Relaxed structures: VGe2Sb

Films of VGe2Sb with (11-20) faces were cut to different thicknesses. Each has the bulk's composition, and bare surfaces. Indices refer to the conventional cell of the ordered crystal (R3m). The in-plane lattice was held at the bulk's, and all atoms relaxed.

The (11-20) surface of VGe2Sb (R3m), 3.6 Å film, relaxed in PBEsol (VASP):
8
Lattice="7.02 -0.0014 0 -1.879 6.0056 0 0 0 14.8159" pbc="T T F"
Ge 1.304 5.345 5.949
Ge 1.909 1.429 6.339
V 2.965 3.765 6.869
Sb 4.449 5.973 7.06
Sb 5.389 2.97 7.756
V 3.905 0.763 7.946
Ge 0.97 4.432 8.476
Ge 2.243 2.342 8.867

The (11-20) surface of VGe2Sb (R3m), 5.4 Å film, relaxed in PBEsol (VASP) (doubtful):
12
Lattice="7.02 -0.0014 0 -1.879 6.0056 0 0 0 16.6317" pbc="T T F"
Ge 2.205 1.942 6.103
Sb -0.736 2.655 6.169
Ge -0.214 5.439 6.689
V 4.316 0.977 7.184
Ge 0.863 2.495 8.316
V 3.435 2.737 8.316
Ge 1.628 4.874 8.316
Sb 4.533 5.397 8.316
V 4.316 0.977 9.447
Ge -0.214 5.439 9.942
Ge 2.205 1.942 10.529
Sb -0.736 2.655 10.462
